Relaxed structures: BaTa3O6

The amount of Hf in BaTa3O6 was varied, by putting it in place of one Ta atom in cells of 30 and 20 atoms. In each cell the atoms and the lattice relaxed.

BaTa3O6 (R3m), relaxed in r2SCAN:
{"group": "R3m", "cell": {"a": 12.286, "c": 2.86}, "sites": [["Ba", "3a", 0, 0, 0.2621], ["O", "18c", 0.1201, 0.4471, 0.9558], ["Ta", "9b", 0.1763, 0.3525, 0.3991]]}

Hf substituting for Ta in BaTa3O6 (R3m), 11.1% Hf, relaxed in PBEsol:
30
Lattice="-6.0699 3.5183 -1.8782 -0.0015 7.0797 1.9606 6.0733 3.4958 -4.7469" pbc="T T T"
O 1.364 4.765 -4.55
O 2.647 6.959 -4.57
O -1.269 9.345 -4.556
Ba 0.005 7.041 -4.539
O 1.259 9.352 -4.549
O 4.677 8.324 -3.56
O 3.427 10.512 -3.588
Ta -2.814 5.392 -3.007
Ta 2.839 5.387 -3
Ta 0.002 10.376 -2.995
O 3.437 3.439 -2.69
O -1.365 11.841 -2.59
Ta 0.004 3.288 -2.186
Ta -3.246 8.943 -2.028
Ta 3.244 8.941 -2.035
O -1.343 4.772 -1.674
O 1.354 4.771 -1.693
O -2.649 6.976 -1.702
O 2.636 6.979 -1.71
Ba -0.001 7.057 -1.683
O -1.257 9.368 -1.731
O 1.259 9.364 -1.738
O -1.261 2.294 -0.919
O 1.273 2.292 -0.926
O -4.68 8.344 -0.688
O -3.42 10.528 -0.727
Ta -2.852 5.421 -0.134
Hf -0.007 3.342 0.716
Ta -3.241 8.963 0.825
Ba 0.001 7.084 1.175

Hf substituting for Ta in BaTa3O6 (R3m), 16.7% Hf, relaxed in PBEsol:
20
Lattice="-0.001 0.0543 5.7314 6.0678 3.5234 -1.8787 -0.0004 7.1012 1.976" pbc="T T T"
O 3.415 3.463 0.185
O 4.804 5.855 0.167
O 1.394 4.84 1.217
O 2.647 7.033 1.177
Ta 3.222 1.913 1.758
O 1.263 2.331 2.044
Ba 0 0.032 2.112
O 4.718 8.366 2.207
Ta 2.822 5.461 2.724
O 4.799 5.857 2.897
O 3.42 3.509 3.056
Ta -0.001 3.398 3.582
O 2.652 7.041 4.037
O 1.347 4.843 4.083
Ta 3.244 1.938 4.602
O 1.267 2.333 4.774
Ba -0.001 0.051 4.972
O 4.673 8.417 5.071
Ta 2.844 5.491 5.612
Hf -0.001 3.411 6.433
